Crystal record: PdPtAuCu2 (Cm)

PdPtAuCu2 was modelled from Pd2AuCu2 (C2/m) by replacing 50% of the Pd by Pt in an ordered pattern.

Method
r2SCAN: meta-GGA DFT, gave the structure
HSE06: hybrid DFT, relaxed for itself
PBEsol: plane-wave DFT, relaxed for itself
PET-OMat-S: machine-learned potential, relaxed for itself

Computing times, on virtual CPUs of a shared Intel Xeon server
Method | k-points | One run
r2SCAN | 11×11×8 | 3 min on 2 CPUs
PBEsol | 11×11×8 | 3.4 min on 1 CPU
r2SCAN (second run) | 11×11×8 | 4 min on 2 CPUs
HSE06 | 9×9×7 | 2.1 min on 6 CPUs
PET-OMat-S | n/a | under 1 s on 1 CPU
PBEsol+DMFT (w2dynamics) | 10×10×10 | not given
One run is the wall time to compute the 5-atom cell from scratch, at fixed geometry with those k-points, plus any analysis of its bands, orbitals and charges, which differs between methods. DMFT's k-points and times are for primitive cells, which can have fewer atoms, and one run covers its bands and all the iterations of its loop.

HSE06 tends to make a metal's bands too wide and its moments too large, so a GGA is often nearer to measurement. The density of states is a broadened average over interpolated bands, and can be 20% or more from the value at the Fermi level itself.

Properties
Property | r2SCAN | HSE06 | PBEsol | PET-OMat-S
Formation energy (eV/atom) | −0.095 | −0.142 | −0.074 | −0.091
Volume per atom (Å³) | 14.25 | 14.42 | 13.97 | 14.61
Bulk modulus (GPa) | n/a | n/a | 197 | 162
Density of states within 0.4 eV of E_F (states/eV per atom) | 0.51 | 0.28 | 0.59 | n/a
Shear modulus (GPa) | n/a | n/a | 49 | 43
Debye temperature from elasticity (K) | n/a | n/a | 254 | 238

It has no band gap in r2SCAN. It has none in HSE06 either. Dynamical mean-field theory (PBEsol+DMFT in w2dynamics; U = 5.1 eV and J = 0.7 eV on Pd d) describes the paramagnet at 600 K. Such results depend on U and J. The paramagnet is a Fermi liquid. It has a mass enhancement of 1.0 and no large unscreened d moment.

Stability
At 0 K, r2SCAN finds no imaginary vibration at the zone centre.

Structure
The crystal is monoclinic (Cm). Its primitive cell in extended XYZ format, in Å:
5
Lattice="4.1785 -1.9626 -0.0326 4.1785 1.9626 -0.0326 -3.8706 0 4.3749" pbc="T T T"
Cu 2.594 0 0.902
Cu 1.9 0 3.395
Pt -0.708 0 2.687
Pd 5.176 0 1.631
Au 0.01 0 0.004